Sc4AsTe3 (Cmmm)

The starting structure is a calculated one from the Alexandria database (agm003560223).

How was it computed?
We optimised the atoms and lattice with plane-wave r2SCAN in VASP, keeping the symmetry. We then ran the hybrid HSE06 (VASP) on the result. For comparison we relaxed it with PBEsol (VASP) and the machine-learned potential PET-OMAD-S.

Computing times, on virtual CPUs of a shared AMD EPYC server
Method | k-points | One run
r2SCAN (VASP) | 5×5×9 | not given
r2SCAN (GPAW) | 5×5×9 | 8.7 min on 8 CPUs
PBEsol (VASP) | 5×5×9 | not given
OFR2 (VASP) | 5×5×9 | not given
r2SCAN+rVV10 (VASP) | 5×5×9 | not given
HSE06 (VASP) | 4×4×8 | not given
PET-OMAD-S | n/a | under 1 s on 1 CPU
One run is the wall time to compute the 8-atom cell from scratch, at fixed geometry with those k-points, plus any analysis of its bands, orbitals and charges, which differs between methods. HSE06 (VASP) takes its exact exchange from every second k-point along each axis.

HSE06 tends to make a metal's bands too wide and its moments too large, so a GGA is often nearer to measurement. The density of states is a broadened average over interpolated bands, and can be 20% or more from the value at the Fermi level itself.

Where are the atoms?
The crystal is orthorhombic (Cmmm). Its primitive cell in POSCAR format:
Sc4AsTe3
1.0
4.1362 -5.8095 0
4.1362 5.8095 0
0 0 4.0637
Sc As Te
4 1 3
Direct
0.2818 0.2818 0
0.7182 0.7182 0
0.7297 0.2703 0.5
0.2703 0.7297 0.5
0.5 0.5 0.5
0 0 0.5
0 0.5 0
0.5 0 0

What does the calculation predict?
Method | Formation energy (eV/atom) | Volume per atom (Å³) | Bulk modulus (GPa) | Density of states at E_F (states/eV per atom)
r2SCAN | −1.407 | 24.41 | n/a | 0.56
HSE06 | n/a | n/a | n/a | 0.39
PBEsol | −1.263 | 23.41 | n/a | 0.54
PET-OMAD-S | −1.295 | 23.23 | 72 | n/a

It has no band gap in r2SCAN, and the states at the Fermi level are mainly Sc d. It has none in HSE06 either.

What is known of its stability?
At 0 K, PET-OMAD-S finds no imaginary vibration in a supercell of 16 atoms.